Rb2H2S (I4/mmm)

The starting structure is a calculated one from the Alexandria database (agm005850187).

Method
Structure relaxed by HSE06 in the program VASP. Also run on that structure: RPA@r2SCAN (VASP). Relaxed separately: r2SCAN (VASP) and the machine-learned potential PET-OMAD-S.

Computing times, on virtual CPUs of a shared Intel Xeon server
Method | k-points | One run
HSE06 (VASP) | 4×4×4 | not given
r2SCAN (VASP) | 6×6×6 | not given
rSCAN (Quantum ESPRESSO) | 6×6×6 | 3.1 min on 1 CPU
DSH (VASP) | 3×3×3 | not given
RPA@r2SCAN (VASP) | n/a | not given
HSE06+BSE (VASP) | 6×6×6 | not given
PET-OMAD-S | n/a | under 1 s on 1 CPU
One run is the wall time to compute the 5-atom cell from scratch, at fixed geometry with those k-points, plus any analysis of its bands, orbitals and charges, which differs between methods. One run of DSH (VASP) leaves out the run for its permittivity. Semilocal runs correct the energies, forces and stresses of HSE06 (VASP) for a coarse k-mesh, and a single run's time leaves them out. The time of a method with +BSE in its name includes its semilocal bands and screening, but not the run whose gap it borrows. The RPA's time for a cell covers about twenty starts of its program, on the primitive cell and several k-meshes, which count as one run.

The formation energy's elemental references include the S8 molecule. The RPA's numerical error is about 5 meV per atom in a crystal with a clear gap and 15 in one without, or at times three times that, so it doesn't resolve smaller differences.

Structure
The crystal is tetragonal (I4/mmm). Its primitive cell in extended XYZ format, in Å:
5
Lattice="-2.8138 2.8138 3.77 2.8138 -2.8138 3.77 2.8138 2.8138 -3.77" pbc="T T T"
H 0 0 3.395
H 0 0 4.145
S 0 0 0
Rb 0 2.814 1.885
Rb 2.814 0 1.885

Stability
At 0 K, PBEsol in the program Quantum ESPRESSO finds it unstable, with imaginary vibration at the zone centre (down to 130i cm⁻¹).

Properties
Band gap (eV): HSE06 gives 4.01, r2SCAN gives 3.44
Formation energy (eV/atom): HSE06 gives −0.642, r2SCAN gives −0.740, RPA@r2SCAN gives −0.774, PET-OMAD-S gives −0.620
Volume per atom (Å³): HSE06 gives 23.88, r2SCAN gives 23.53, PET-OMAD-S gives 22.38
Bulk modulus (GPa): PET-OMAD-S gives 18
Harmonic-mean electron mass (m_e): r2SCAN gives 0.513
Shear modulus (GPa): PET-OMAD-S gives 15

In HSE06 the gap is indirect; the valence edge is mainly S p. The hybrid DSH in the program VASP disagrees on the band gap, giving 5.36 eV. Excitons were added by the Bethe-Salpeter equation (HSE06+BSE, in VASP), on r2SCAN bands moved rigidly to the gap of HSE06. In tests, such excitons' binding energies lay 10 to 90% above those of published calculations. The ions are held still. In a polar crystal their screening weakens the real binding, at times severalfold if it is well under 1 eV. The equation's k-mesh and limited bands can put its refractive index 5% off, or 10% near the absorption edge. HSE06's gap is often 1 to 3 eV too narrow in a wide-gap crystal, and about 1 eV in a thin film, which puts the excitons too low by as much, and an index up to 15% too high. In HSE06+BSE, the lowest direct exciton's binding energy is 1.00 eV, the lowest bright exciton's energy is 3.24 eV and the mean refractive index at 589 nm is 2.09. The binding energy counts from the smallest direct gap, and that exciton is bright.